Crystal record: CsK3Pd2Cl8 (Fmmm)

This crystal was built from Cs2PdCl4 (P4/mmm) by replacing 75% of the Cs by K in an ordered pattern.

We optimised the atoms and lattice with plane-wave PBEsol in VASP, keeping the symmetry. We then ran r2SCAN (VASP) on the result. For comparison we relaxed it with the machine-learned potential PET-OMAD-S.

Computing times, on virtual CPUs of a shared server
Method | k-points | One run
PBEsol (VASP) | 4×4×4 | 4.1 min on 1 CPU
r2SCAN (VASP) | 4×4×4 | 11 min on 2 CPUs
PET-OMAD-S | n/a | under 1 s on 1 CPU
One run is the wall time to compute the 14-atom cell from scratch, at fixed geometry with those k-points, plus any analysis of its bands, orbitals and charges, which differs between methods.

Property | Method and value
Band gap (eV) | PBEsol gives 1.58, r2SCAN gives 1.91
Formation energy (eV/atom) | PBEsol gives −1.423, PET-OMAD-S gives −1.416
Volume per atom (Å³) | PBEsol gives 30.50, PET-OMAD-S gives 30.49
Bulk modulus (GPa) | PET-OMAD-S gives 13
Harmonic-mean electron mass (m_e) | PBEsol gives 1.093

In PBEsol the gap is direct in this ordered cell; the valence edge is mainly Pd d and Cl p; the conduction edge is mainly Pd d and Cl p.

At 0 K, PET-OMAD-S finds no imaginary vibration at the zone centre. Its PBEsol energy of mixing from Cs2PdCl4 and K2PdCl4 in the P4/mmm structure is +6 meV/atom.

The crystal is orthorhombic (Fmmm). Its primitive cell in POSCAR format:
CsK3Pd2Cl8
1.0
0 -6.9677 4.2483
7.2136 0 4.2483
0 6.9677 4.2483
Cl Pd K Cs
8 2 3 1
Direct
0.7854 0.2229 0.0195
0.2577 0.2229 0.4917
0.2146 0.7771 0.9805
0.7423 0.7771 0.5083
0.4917 0.2229 0.2577
0.0195 0.2229 0.7854
0.5083 0.7771 0.7423
0.9805 0.7771 0.2146
0 0 0
0.5 0 0.5
0 0 0.5
0.5 0 0
0 0.5 0
0.5 0.5 0.5

Cs has 8 Cl at 3.42 Å; K has 8 Cl at 3.17 to 3.32 Å; Pd has 4 Cl at 2.29 Å.